Relaxed structures: Ti2AuCuSi4

Hydrostatic pressure was applied to Ti2AuCuSi4. The atoms and the lattice relaxed at each pressure.

Ti2AuCuSi4 (P-4m2), at 5 GPa, relaxed in PBEsol:
{"group": "P-4m2", "cell": {"a": 3.588, "c": 8.531}, "sites": [["Au", "1a", 0, 0, 0], ["Cu", "1b", 0.5, 0.5, 0], ["Si", "1c", 0.5, 0.5, 0.5], ["Si", "1d", 0, 0, 0.5], ["Si", "2g", 0, 0.5, 0.2094], ["Ti", "2g", 0, 0.5, 0.7251]]}

Ti2AuCuSi4 (P-4m2), at 10 GPa, relaxed in PBEsol:
{"group": "P-4m2", "cell": {"a": 3.559, "c": 8.425}, "sites": [["Au", "1a", 0, 0, 0], ["Cu", "1b", 0.5, 0.5, 0], ["Si", "1c", 0.5, 0.5, 0.5], ["Si", "1d", 0, 0, 0.5], ["Si", "2g", 0, 0.5, 0.2117], ["Ti", "2g", 0, 0.5, 0.7256]]}

Ti2AuCuSi4 (P-4m2), at 15 GPa, relaxed in PBEsol:
{"group": "P-4m2", "cell": {"a": 3.533, "c": 8.332}, "sites": [["Au", "1a", 0, 0, 0], ["Cu", "1b", 0.5, 0.5, 0], ["Si", "1c", 0.5, 0.5, 0.5], ["Si", "1d", 0, 0, 0.5], ["Si", "2g", 0, 0.5, 0.2136], ["Ti", "2g", 0, 0.5, 0.726]]}
